Relaxed structures: MoSSe

A second layer was laid on a sheet of MoSSe, in different stackings. The atoms and the in-plane lattice relaxed, and the threefold axis kept the layers from sliding.

A sheet of MoSSe, relaxed in PBE+D3(BJ) (GPAW):
3
Lattice="3.2153 0 0 -1.6076 2.7845 0 0 0 16.2419" pbc="T T F"
S 1.608 0.928 6.498
Mo 0 1.856 8.032
Se 1.608 0.928 9.743

A sheet of MoSSe, two layers, parallel, S over Mo, relaxed in PBE+D3(BJ) (GPAW):
6
Lattice="3.2148 0 0 -1.6074 2.7841 0 0 0 22.4647" pbc="T T F"
S 0 0 6.531
Mo 1.607 0.928 8.065
Se 0 0 9.773
S 1.607 0.928 12.692
Mo 0 1.856 14.224
Se 1.607 0.928 15.934

A sheet of MoSSe, two layers, parallel, S over a hollow, relaxed in PBE+D3(BJ) (GPAW):
6
Lattice="3.2147 0 0 -1.6073 2.784 0 0 0 22.4647" pbc="T T F"
S 0 0 6.503
Mo 1.607 0.928 8.039
Se 0 0 9.745
S 0 1.856 12.719
Mo 0 0 14.251
Se 0 1.856 15.96

A sheet of MoSSe, two layers, turned 180°, S over Se, relaxed in PBE+D3(BJ) (GPAW):
6
Lattice="3.2127 0 0 -1.6064 2.7823 0 0 0 23.1647" pbc="T T F"
S 0 0 6.564
Mo 1.606 0.927 8.099
Se 0 0 9.81
S 0 0 13.356
Mo 0 1.855 14.889
Se 0 0 16.6

A sheet of MoSSe, two layers, turned 180°, S over a hollow, relaxed in PBE+D3(BJ) (GPAW):
6
Lattice="3.2163 0 0 -1.6081 2.7854 0 0 0 22.4647" pbc="T T F"
S 0 0 6.484
Mo 1.608 0.928 8.019
Se 0 0 9.725
S 0 1.857 12.74
Mo 1.608 0.928 14.27
Se 0 1.857 15.98
